La2Cu2AlInGa4 (Pmm2)

La2Cu2AlInGa4 was derived from LaAuInGa2 (Imm2) by making a 1 + 1 superlattice of In and Al (001) planes ({001} on the underlying tetragonal axes), then replacing Au by Cu.

The DFT code relaxed the cell in r2SCAN, with the DFT code's soft PAW datasets, plane waves to 500 eV, Gaussian smearing of 0.1 eV. A copy was also relaxed with the hybrid HSE06, PBEsol and the machine-learned potential MACE-MPA-0.

Computing times, on virtual CPUs of a shared AMD EPYC server
Method | k-points | One run
r2SCAN | 7×7×3 | 74 s on 1 CPU
PBEsol | 7×7×3 | 54 s on 1 CPU
r2SCAN+rVV10+SOC | 7×7×3 | 1.8 min on 2 CPUs
HSE06 | 7×7×3 | 1.8 min on 6 CPUs
HISS+SOC | 7×7×3 | 5 min on 16 CPUs
MACE-MPA-0 | n/a | under 1 s on 1 CPU
One run is the wall time to compute the 10-atom cell from scratch, at fixed geometry with those k-points, plus any analysis of its bands, orbitals and charges, which differs between methods.

r2SCAN: This metal's shear constants change too much with the k-mesh or smearing to give. HSE06 tends to make a metal's bands too wide and its moments too large, so a GGA is often nearer to measurement. The density of states is a broadened average over interpolated bands, and can be 20% or more from the value at the Fermi level itself.

Property | r2SCAN | HSE06 | PBEsol | MACE-MPA-0
Formation energy (eV/atom) | −0.579 | −0.590 | −0.539 | −0.521
Volume per atom (Å³) | 19.89 | 20.07 | 19.39 | 20.33
Bulk modulus (GPa) | 84 | 80 | 86 | 70
Density of states at E_F (states/eV per atom) | 0.27 | 0.23 | 0.28 | n/a
Shear modulus (GPa) | n/a | n/a | 50 | 43
Debye temperature from elasticity (K) | n/a | n/a | 327 | 305
Highest phonon at Γ (cm⁻¹) | n/a | 270 | 289 | 260

It has no band gap in r2SCAN, and the states at the Fermi level are mainly La d and Ga p. It has none in HSE06 or HISS+SOC either.

At 0 K, PBEsol finds no imaginary vibration at the zone centre.

The crystal is orthorhombic (Pmm2). Its primitive cell in fractional coordinates:
a, b, c = 4.297, 4.315, 10.725 Å; α, β, γ = 90°, 90°, 90°
Ga 0 0 0.4035
Ga 0.5 0.5 0.9178
Ga 0 0.5 0.254
Ga 0.5 0 0.7527
Al 0.5 0 0.2541
In 0 0.5 0.7563
La 0.5 0.5 0.4984
La 0 0 0.0113
Cu 0.5 0.5 0.142
Cu 0 0 0.6271